Relaxed structures: Sc3InN4

Biaxial strain was applied to Sc3InN4 in the (001) plane. Positive strain is tensile. Indices refer to the conventional cell of the ordered crystal (C2/m). On the cubic axes of the simpler crystal in which Sc and In aren't told apart, (001) is of the type {533}. The atoms and the rest of the lattice relaxed, so that the only stress is the imposed one.

Sc3InN4 (C2/m), -0.5% biaxial strain in the (001) plane, relaxed in PBEsol (VASP):
{"group": "C2/m", "cell": {"a": 20.845, "b": 3.184, "c": 5.554, "beta": 95.38}, "sites": [["In", "4i", 0.0647, 0.5, 0.1885], ["N", "2a", 0, 0, 0], ["N", "2d", 0, 0.5, 0.5], ["N", "4i", 0.1266, 0.5, 0.863], ["N", "4i", 0.1291, 0, 0.3835], ["N", "4i", 0.2489, 0.5, 0.2461], ["Sc", "4i", 0.0626, 0, 0.6875], ["Sc", "4i", 0.1881, 0.5, 0.5627], ["Sc", "4i", 0.1883, 0, 0.0617]]}

Sc3InN4 (C2/m), -1% biaxial strain in the (001) plane, relaxed in PBEsol (VASP):
{"group": "C2/m", "cell": {"a": 20.74, "b": 3.168, "c": 5.569, "beta": 95.38}, "sites": [["In", "4i", 0.0648, 0.5, 0.1887], ["N", "2a", 0, 0, 0], ["N", "2d", 0, 0.5, 0.5], ["N", "4i", 0.1266, 0.5, 0.863], ["N", "4i", 0.1291, 0, 0.3835], ["N", "4i", 0.2489, 0.5, 0.2461], ["Sc", "4i", 0.0625, 0, 0.6877], ["Sc", "4i", 0.1881, 0.5, 0.563], ["Sc", "4i", 0.1883, 0, 0.0618]]}

Sc3InN4 (C2/m), -1.5% biaxial strain in the (001) plane, relaxed in PBEsol (VASP):
{"group": "C2/m", "cell": {"a": 20.635, "b": 3.152, "c": 5.584, "beta": 95.36}, "sites": [["In", "4i", 0.0648, 0.5, 0.1889], ["N", "2a", 0, 0, 0], ["N", "2d", 0, 0.5, 0.5], ["N", "4i", 0.1266, 0.5, 0.863], ["N", "4i", 0.129, 0, 0.3836], ["N", "4i", 0.2489, 0.5, 0.2461], ["Sc", "4i", 0.0625, 0, 0.6879], ["Sc", "4i", 0.1882, 0.5, 0.5633], ["Sc", "4i", 0.1882, 0, 0.0619]]}

Sc3InN4 (C2/m), -1.5% biaxial strain in the (001) plane, other dimensions held, relaxed in PBEsol (VASP):
{"group": "C2/m", "cell": {"a": 20.635, "b": 3.152, "c": 5.538, "beta": 95.31}, "sites": [["In", "4i", 0.0648, 0.5, 0.1887], ["N", "2a", 0, 0, 0], ["N", "2d", 0, 0.5, 0.5], ["N", "4i", 0.1266, 0.5, 0.8631], ["N", "4i", 0.1291, 0, 0.3837], ["N", "4i", 0.2489, 0.5, 0.2461], ["Sc", "4i", 0.0625, 0, 0.6877], ["Sc", "4i", 0.1882, 0.5, 0.563], ["Sc", "4i", 0.1882, 0, 0.0618]]}
